Tetragonal Pd2InCu3 from first principles

This crystal was modelled from Pd2AgCu3 (P4/mmm) by replacing Ag by In.

How was it computed?
The DFT code relaxed the cell in r2SCAN, with the DFT code's soft PAW datasets, plane waves to 500 eV, Gaussian smearing of 0.1 eV. A copy was also relaxed with the hybrid HSE06.

Computing times, on virtual CPUs of a shared Intel Xeon server
Method | k-points | One run
r2SCAN | 13×13×5 | 72 s on 1 CPU
r2SCAN+SOC | 13×13×5 | 1.7 min on 2 CPUs
HSE06 | 11×11×4 | 49 s on 6 CPUs
HISS | 11×11×4 | 70 s on 6 CPUs
One run is the wall time to compute the 6-atom cell from scratch, at fixed geometry with those k-points, plus any analysis of its bands, orbitals and charges, which differs between methods.

A machine-learned potential finds that this structure, once disturbed, distorts and gains at least 14 meV per atom. The plasma energy is the unscreened one, from the bands' slopes on the Fermi surface, which was sampled on a fine grid of its own, and not on the k-mesh. It is not the plasmon's energy, which is shifted by transitions between bands. Among metals that have been measured, Drude fits to optical data mostly come within 10% of such values for simple and noble metals. They are up to about 40% lower for transition metals and their compounds, and lower still for strongly correlated ones. The mean over directions is a root mean square. The product ρλ of resistivity and mean free path follows from the Fermi surface alone, which was sampled on a fine grid of its own, and not on the k-mesh. It assumes one mean free path λ for all electrons, and gives neither ρ nor λ by itself. The smaller it is, the less resistivity a thin film's or wire's surfaces add. As a guide to real films it is rough: among metals that have been measured, fits to resistivity against thickness match it for some, and are larger for most, at times tenfold. The mean over directions is a harmonic one. HSE06 tends to make a metal's bands too wide and its moments too large, so a GGA is often nearer to measurement.

What does the calculation predict?
Property | Method and value
Formation energy (eV/atom) | r2SCAN gives −0.118, HSE06 gives −0.211
Volume per atom (Å³) | r2SCAN gives 14.23, HSE06 gives 14.55
Drude plasma energy (mean over directions), in eV | r2SCAN gives 6.13
Resistivity times mean free path, ρλ (mean over directions), in 10⁻¹⁶ Ω m² | r2SCAN gives 11.3

It has no band gap in r2SCAN. It has none in HSE06 or HISS either.

What is known of its stability?
At 0 K, PBEsol in a DFT program finds almost no stiffness against one strain.

Where are the atoms?
data_Pd2InCu3
_symmetry_space_group_name_H-M 'P4/mmm'
_symmetry_Int_Tables_number 123
_cell_length_a 3.198
_cell_length_b 3.198
_cell_length_c 8.351
_cell_angle_alpha 90
_cell_angle_beta 90
_cell_angle_gamma 90
loop_
_atom_site_label
_atom_site_fract_x
_atom_site_fract_y
_atom_site_fract_z
Cu1 0.5 0.5 0
Cu2 0.5 0.5 0.3169
Pd1 0 0 0.163
In1 0 0 0.5